Relaxed structures: PbAsO3

In PbAsO3, every Pb atom was replaced by Ca, Ge or Sn. Each began in the structure of PbAsO3, and the atoms and the lattice relaxed within its symmetry.

PbAsO3 (Fm-3m), unstable to distortion according to a learned potential, relaxed in AM05 (VASP):
{"group": "Fm-3m", "cell": {"a": 7.915}, "sites": [["As", "4a", 0, 0, 0], ["As", "4b", 0, 0, 0.5], ["O", "24e", 0, 0, 0.2369], ["Pb", "8c", 0.25, 0.25, 0.25]]}

CaAsO3 (Fm-3m), unstable to distortion according to a learned potential, relaxed in AM05 (VASP):
{"group": "Fm-3m", "cell": {"a": 7.76}, "sites": [["As", "4a", 0, 0, 0], ["As", "4b", 0, 0, 0.5], ["Ca", "8c", 0.25, 0.25, 0.25], ["O", "24e", 0, 0, 0.2382]]}

GeAsO3 (Fm-3m), unstable to distortion according to a learned potential, relaxed in AM05 (VASP):
{"group": "Fm-3m", "cell": {"a": 7.729}, "sites": [["As", "4a", 0, 0, 0], ["As", "4b", 0, 0, 0.5], ["Ge", "8c", 0.25, 0.25, 0.25], ["O", "24e", 0, 0, 0.2383]]}

SnAsO3 (Fm-3m), unstable to distortion according to a learned potential, relaxed in AM05 (VASP):
{"group": "Fm-3m", "cell": {"a": 7.871}, "sites": [["As", "4a", 0, 0, 0], ["As", "4b", 0, 0, 0.5], ["O", "24e", 0, 0, 0.2373], ["Sn", "8c", 0.25, 0.25, 0.25]]}

GeAsO3 (Fm-3m), held on the lattice of PbAsO3, relaxed in PBEsol (GPAW):
{"group": "Fm-3m", "cell": {"a": 7.912}, "sites": [["As", "4a", 0, 0, 0], ["As", "4b", 0, 0, 0.5], ["Ge", "8c", 0.25, 0.25, 0.25], ["O", "24e", 0, 0, 0.2373]]}

GeAsO3 (Fm-3m), held on the lattice of PbAsO3, relaxed in AM05 (VASP):
{"group": "Fm-3m", "cell": {"a": 7.915}, "sites": [["As", "4a", 0, 0, 0], ["As", "4b", 0, 0, 0.5], ["Ge", "8c", 0.25, 0.25, 0.25], ["O", "24e", 0, 0, 0.2369]]}
